Relaxed structures: Lu2Si4TaNbO16

One point defect at a time was put into Lu2Si4TaNbO16: O vacancy (site 1 of 4); O vacancy (site 2 of 4); Si vacancy (site 1 of 3). The perfect cell has 24 atoms. Its lattice was held, and the atoms relaxed.

Lu2Si4TaNbO16 (P-4m2), relaxed in PBE (VASP):
{"group": "P-4m2", "cell": {"a": 6.656, "c": 5.971}, "sites": [["Lu", "2g", 0, 0.5, 0.7493], ["Nb", "1c", 0.5, 0.5, 0.5], ["O", "4j", 0, 0.1766, 0.6905], ["O", "4j", 0, 0.3067, 0.0771], ["O", "4k", 0.193, 0.5, 0.4225], ["O", "4k", 0.3232, 0.5, 0.81], ["Si", "1b", 0.5, 0.5, 0], ["Si", "1d", 0, 0, 0.5], ["Si", "2g", 0, 0.5, 0.2495], ["Ta", "1a", 0, 0, 0]]}

A neutral O vacancy (site 1 of 4) in Lu2Si4TaNbO16 (P-4m2), 24-atom cell, relaxed in PBE (VASP):
23
Lattice="0 0 5.9714 -6.6556 0 0 0 -6.6556 0" pbc="T T T"
Ta 0 -6.639 0.016
O -4.605 -6.607 0.482
O -2.05 -6.607 0.482
O -4.496 -3.362 1.093
O -2.16 -3.362 1.093
Si -3.328 -6.605 1.531
Lu 0 -3.322 1.484
O 0 -5.473 1.856
O 0 -1.164 1.861
O -3.328 -1.247 2.538
O -3.328 -5.367 2.633
Nb -3.328 -3.29 2.903
Si 0 -6.641 3.001
O -5.368 -3.338 3.439
O -1.288 -3.338 3.439
O -5.476 -6.633 4.141
O -1.179 -6.633 4.141
Si 0 -3.315 4.47
Lu -3.328 -0.028 4.526
O -3.328 -2.214 4.824
O 0 -4.602 5.508
O 0 -2.022 5.502
Si -3.328 -3.52 5.852

A neutral O vacancy (site 2 of 4) in Lu2Si4TaNbO16 (P-4m2), 24-atom cell, relaxed in PBE (VASP):
23
Lattice="0 0 5.9714 -6.6556 0 0 0 -6.6556 0" pbc="T T T"
Si -3.328 -3.314 0.018
O -4.618 -0.012 0.447
O -2.037 -0.012 0.447
O -4.51 -3.305 1.154
O -2.145 -3.305 1.154
Si -3.328 -6.644 1.477
Lu 0 -3.36 1.558
O 0 -5.57 1.823
O -3.328 -5.353 2.512
O -3.328 -1.272 2.521
Si 0 -0.227 2.864
Nb -3.328 -3.313 3.004
O -5.378 -3.284 3.474
O -1.277 -3.284 3.474
O -5.494 -0.013 4.091
O -1.162 -0.013 4.091
Lu -3.328 -6.649 4.46
Si 0 -3.268 4.522
O -3.328 -2.145 4.845
O -3.328 -4.496 4.854
O 0 -4.567 5.529
O 0 -2.023 5.62
Ta 0 -6.606 5.869

A neutral Si vacancy (site 1 of 3) in Lu2Si4TaNbO16 (P-4m2), 24-atom cell, spin-polarized, relaxed in PBE (VASP):
23
Lattice="0 0 5.9714 -6.6556 0 0 0 -6.6556 0" pbc="T T T"
Ta -0.21 -6.593 0.028
Si -3.327 -3.466 0.035
O -1.957 -6.631 0.384
O -4.454 -6.539 0.691
O -2.182 -3.544 1.216
O -4.51 -3.423 1.183
Lu -0.02 -3.273 1.523
O -4.043 -5.875 1.655
O -6.49 -1.111 1.839
O -6.587 -5.424 1.862
O -3.27 -1.341 2.688
Si -6.536 -6.604 2.998
Nb -3.334 -3.06 3.004
O -5.377 -3.242 3.483
O -1.283 -3.239 3.468
O -1.159 -6.6 4.002
O -5.393 -6.612 4.173
Si -0.009 -3.259 4.504
Lu -3.221 -0.086 4.54
O -3.335 -4.567 4.783
O -3.328 -2.156 5.044
O -0.02 -4.555 5.518
O -0.03 -1.989 5.548
